Rb4SeTe (P4/mmm)

Rb4SeTe was derived from K4SeTe (P4/mmm) by replacing K by Rb.

We optimised the atoms and lattice with plane-wave r2SCAN in VASP, keeping the symmetry. We then ran G0W0@r2SCAN (VASP) on the result.

Computing times, on virtual CPUs of a shared Intel Xeon server
Method | k-points | One run
r2SCAN (VASP) | 5×5×4 | 2.7 min on 1 CPU
mBJ (VASP) | 5×5×4 | 3.1 min on 1 CPU
mTASK (VASP) | 5×5×4 | 2.3 min on 1 CPU
DD-r2SCANH (VASP) | 3×3×2 | 3.3 min on 1 CPU
HSE06 (VASP) | 3×3×2 | 4.3 min on 1 CPU
G0W0@r2SCAN (VASP) | 3×3×2 | 16 min on 16 CPUs
evGW@r2SCAN (VASP) | 2×2×2 | 14 min on 16 CPUs
One run is the wall time to compute the 6-atom cell from scratch, at fixed geometry with those k-points, plus any analysis of its bands, orbitals and charges, which differs between methods. One run of DD-r2SCANH (VASP) leaves out the run for its permittivity.

The G0W0@r2SCAN gap is rough, as its basis and k-mesh aren't fully converged. Spin-orbit coupling is left out of the properties listed below, though the crystal holds Te. For the thermal conductivity, force constants were fitted to randomly displaced supercells, with k-meshes of their own, for the phonons' Boltzmann equation with three-phonon, four-phonon and isotope scattering. The crystal is perfect, ordered and at its 0 K volume, and conduction and scattering by electrons are left out. With r2SCAN or PBEsol, half of about 90 measured crystals came within a fifth and nine in ten within a factor of 2, not counting the softest and most anharmonic, for which no value is given. Heat that tunnels between modes is added, by Wigner's formula. Where no program gave Born charges under r2SCAN, PBEsol's were used, which in eleven tests changed a value by up to 4%. A random alloy can conduct several times less than an ordered one, and tens of times less if its masses differ widely. A learned potential lacks long-range dipole forces, and is typically 10 to 25% from DFT.

data_Rb4SeTe
_symmetry_space_group_name_H-M 'P4/mmm'
_symmetry_Int_Tables_number 123
_cell_length_a 5.862
_cell_length_b 5.862
_cell_length_c 8.336
_cell_angle_alpha 90
_cell_angle_beta 90
_cell_angle_gamma 90
loop_
_atom_site_label
_atom_site_fract_x
_atom_site_fract_y
_atom_site_fract_z
Rb1 0 0.5 0.2624
Se1 0.5 0.5 0.5
Te1 0 0 0

At 0 K, r2SCAN finds no imaginary vibration at the zone centre.

Band gap (eV): r2SCAN gives 2.18, G0W0@r2SCAN gives 3.45
Formation energy (eV/atom): r2SCAN gives −1.231
Volume per atom (Å³): r2SCAN gives 47.74
Mean lattice thermal conductivity at 300 K (W/(m K)): r2SCAN gives 1.47

In r2SCAN the gap is nearly direct; the valence edge is mainly Se p; the conduction edge is mainly Rb s and Te s. evGW@r2SCAN tends to overestimate gaps. The self-consistent evGW@r2SCAN in the program VASP gives a band gap of 4.05 eV. mTASK in the program VASP disagrees on the band gap, giving 5.28 eV. Local-orbital LDA in the program SIESTA disagrees on the volume per atom, giving 43.29 Å³.